Relaxed structures: Cd3STe2

In Cd3STe2, one Te atom in 8 (site 1 of 4) was replaced by P, As or I. All runs used one cell of 24 atoms, in which the atoms and the lattice relaxed.

P substituting for Te (site 1 of 4) in Cd3STe2 (P1), 1 in 8, relaxed in r2SCAN:
24
Lattice="-0.0017 8.8302 0.0006 -2.5066 -4.4142 7.3016 11.4307 -2.2097 0.0518" pbc="T T T"
Cd 7.644 -0.004 0.051
Cd 0.002 0.015 0.221
Cd 3.829 2.224 0.248
Cd -0.011 4.396 0.215
Cd 7.596 4.416 0.327
Cd 3.847 6.608 0.256
S 3.778 -2.223 2.79
S 0.066 -0.031 2.768
Te 7.636 0.001 2.822
S 3.755 2.224 2.787
S 0.032 4.442 2.759
P 7.647 4.412 2.806
Cd 6.292 -2.422 3.497
Cd 2.56 -0.011 3.479
Cd -1.041 2.2 3.536
Cd 6.275 2.421 3.493
Cd 2.509 4.427 3.467
Cd 10.085 4.42 3.52
Te 2.536 -4.411 6.332
Te 2.585 -0.001 6.342
Te -1.217 -2.205 6.364
Te 6.382 -2.153 6.355
Te -1.208 2.204 6.401
Te 6.39 2.153 6.356

P substituting for Te (site 1 of 4) in Cd3STe2 (P1), 1 in 8, relaxed in PBEsol:
24
Lattice="-0.0021 8.736 0.0004 -2.4819 -4.3671 7.2323 11.315 -2.1867 0.0499" pbc="T T T"
Cd 7.572 -0.004 0.047
Cd 0.002 0.016 0.216
Cd -0.011 4.348 0.211
Cd 3.791 2.2 0.25
Cd 7.517 4.369 0.327
Cd 3.807 6.536 0.256
S 0.061 -0.032 2.74
S 0.028 4.396 2.732
S 3.739 -2.2 2.768
Te 7.555 0.001 2.795
S 3.718 2.2 2.765
P 7.57 4.365 2.786
Cd 2.53 -0.011 3.446
Cd 2.481 4.379 3.437
Cd 6.223 -2.392 3.464
Cd -1.036 2.176 3.5
Cd 6.207 2.391 3.46
Cd 9.991 4.372 3.484
Te 2.511 -4.365 6.272
Te -1.201 -2.182 6.297
Te 6.318 -2.123 6.289
Te 2.56 -0.001 6.279
Te 6.326 2.123 6.289
Te -1.195 2.181 6.334

As substituting for Te (site 1 of 4) in Cd3STe2 (P1), 1 in 8, relaxed in r2SCAN (doubtful: the k-mesh, or the interpolation on it, may be too coarse):
24
Lattice="-0.0009 8.7701 0.0011 -2.5837 -4.3839 7.3197 11.6063 -2.1937 -0.0082" pbc="T T T"
Cd 7.729 -0.002 0.012
Cd -0.004 0.015 0.205
Cd 3.878 2.204 0.223
Cd -0.009 4.369 0.2
Cd 7.683 4.385 0.207
Cd 3.886 6.566 0.222
S 3.808 -2.203 2.765
S 0.068 -0.019 2.758
Te 7.761 0.001 2.788
S 3.796 2.204 2.768
S 0.048 4.403 2.754
As 7.784 4.385 2.77
Cd 6.303 -2.362 3.497
Cd 2.565 -0.007 3.472
Cd 6.295 2.363 3.496
Cd 2.533 4.393 3.466
Cd 10.319 4.387 3.494
Cd -1.064 2.187 3.557
Te 2.549 -4.382 6.327
Te 6.462 -2.153 6.339
Te 2.573 0 6.327
Te 6.466 2.153 6.34
Te -1.252 -2.191 6.39
Te -1.254 2.193 6.412

As substituting for Te (site 1 of 4) in Cd3STe2 (P1), 1 in 8, relaxed in PBEsol (doubtful: the k-mesh, or the interpolation on it, may be too coarse):
24
Lattice="-0.0017 8.6758 -0.0007 -2.555 -4.338 7.2486 11.4892 -2.1713 -0.0041" pbc="T T T"
Cd 7.658 -0.002 0.014
Cd -0.007 0.015 0.201
Cd 3.838 2.179 0.227
Cd -0.009 4.322 0.196
Cd 7.598 4.336 0.209
Cd 3.845 6.497 0.224
S 3.769 -2.179 2.744
S 0.067 -0.019 2.729
S 3.759 2.178 2.747
S 0.049 4.355 2.724
Te 7.683 -0.001 2.765
As 7.709 4.335 2.753
Cd 2.537 -0.006 3.438
Cd 2.508 4.344 3.436
Cd 6.236 -2.333 3.463
Cd -1.057 2.164 3.517
Cd 6.229 2.33 3.463
Cd 10.225 4.338 3.463
Te 2.529 -4.336 6.268
Te -1.234 -2.17 6.321
Te 6.401 -2.125 6.275
Te 2.547 -0.002 6.263
Te 6.402 2.121 6.277
Te -1.237 2.169 6.343

I substituting for Te (site 1 of 4) in Cd3STe2 (P1), 1 in 8, relaxed in r2SCAN:
24
Lattice="-0.0011 9.0265 0.0047 -2.6263 -4.5091 7.3036 11.7976 -2.2581 -0.0095" pbc="T T T"
Cd 7.734 -0.002 0.02
Cd 0.063 -0.019 0.153
Cd 3.919 2.245 0.2
Cd 0.059 4.532 0.154
Cd 3.935 6.782 0.223
S 0.102 0.021 2.721
S 0.107 4.496 2.718
S 3.801 -2.25 2.775
Te 7.91 -0.003 2.808
S 3.81 2.257 2.76
I 7.863 4.515 2.805
Cd 2.601 0.015 3.447
Cd 2.616 4.504 3.436
Cd -1.024 2.26 3.515
Cd -0.754 -2.258 3.577
Cd 6.191 -2.085 3.626
Cd 6.195 2.077 3.628
Te 2.527 -4.509 6.318
Te -1.301 -2.251 6.371
Te 6.576 -2.294 6.414
Te 2.536 0.006 6.353
Te -1.269 2.26 6.378
Te 6.577 2.3 6.416
Cd 5.189 0.002 7.14

I substituting for Te (site 1 of 4) in Cd3STe2 (P1), 1 in 8, relaxed in PBEsol:
24
Lattice="-0.0002 8.9286 0.0046 -2.6001 -4.4605 7.2313 11.6695 -2.2324 -0.0122" pbc="T T T"
Cd 7.646 -0.002 0.018
Cd 0.065 -0.019 0.152
Cd 3.877 2.223 0.201
Cd 0.059 4.483 0.151
Cd 3.895 6.708 0.226
S 0.097 0.021 2.693
S 3.767 2.234 2.736
S 0.099 4.448 2.69
S 3.76 -2.227 2.752
Te 7.83 -0.002 2.779
I 7.792 4.466 2.777
Cd 2.573 0.013 3.417
Cd 2.584 4.457 3.404
Cd -0.783 -2.233 3.531
Cd -1.015 2.235 3.48
Cd 6.134 -2.075 3.584
Cd 6.136 2.069 3.584
Te 2.49 -4.46 6.252
Te 6.507 -2.274 6.347
Te -1.288 -2.226 6.304
Te 2.505 0.007 6.288
Te -1.254 2.235 6.31
Te 6.509 2.279 6.348
Cd 5.135 0.003 7.073
